Relaxed structures: SnSi7C8

Shear strain was applied to SnSi7C8 between [010] and [100]. The strain is the decrease of the right angle between them, in hundredths of a radian. Indices refer to the conventional cell of the ordered crystal (Pm). On the hexagonal axes of the simpler crystal in which Si and Sn aren't told apart, [010] is of the type <11-20> and [100] is of the type <10-10>. Only the atoms relaxed in the strained cells.

SnSi7C8 (Pm), +1.5% shear strain between [010] and [100], relaxed in PBEsol (VASP):
16
Lattice="0.0408 5.4407 0 3.1372 0.0235 0 0 -0.0024 -10.2914" pbc="T T T"
C 1.602 5.313 -10.22
C 0.028 2.869 -10.125
Si 3.153 2.766 -8.281
Si 1.601 5.426 -8.326
C 3.13 0.926 -7.717
C 1.584 3.641 -7.669
Si 3.136 0.924 -5.793
Si 1.589 3.641 -5.795
C 0.021 2.73 -5.188
C 1.607 5.438 -5.157
Si 0.026 2.735 -3.306
Si 1.614 5.433 -3.252
C 1.596 1.827 -2.781
C 0.044 4.527 -2.568
Sn 1.601 1.834 -0.655
Si 0.037 4.522 -0.604

SnSi7C8 (Pm), +3% shear strain between [010] and [100], relaxed in PBEsol (VASP):
16
Lattice="0.0816 5.4407 0 3.1372 0.0471 0 0 -0.0024 -10.2914" pbc="T T T"
C 1.635 5.325 -10.22
C 0.056 2.868 -10.124
Si 3.17 2.79 -8.281
Si 1.633 5.438 -8.326
C 3.122 0.95 -7.717
C 1.599 3.654 -7.668
Si 3.134 0.948 -5.793
Si 1.61 3.654 -5.795
C 0.041 2.73 -5.188
C 1.646 5.45 -5.157
Si 0.053 2.735 -3.306
Si 1.659 5.444 -3.252
C 1.624 1.838 -2.781
C 0.087 4.526 -2.568
Sn 1.635 1.845 -0.655
Si 0.073 4.522 -0.604

SnSi7C8 (Pm), +4.5% shear strain between [010] and [100], relaxed in PBEsol (VASP):
16
Lattice="0.1224 5.4407 0 3.1372 0.0706 0 -0.0001 -0.0024 -10.2914" pbc="T T T"
C 1.669 5.337 -10.22
C 0.084 2.868 -10.124
Si 3.186 2.814 -8.281
Si 1.665 5.451 -8.327
C 3.114 0.975 -7.717
C 1.615 3.667 -7.668
Si 3.133 0.973 -5.793
Si 1.63 3.666 -5.795
C 0.062 2.73 -5.188
C 1.684 5.462 -5.156
Si 0.079 2.734 -3.306
Si 1.704 5.455 -3.252
C 1.651 1.849 -2.781
C 0.131 4.524 -2.567
Sn 1.668 1.856 -0.655
Si 0.11 4.521 -0.604
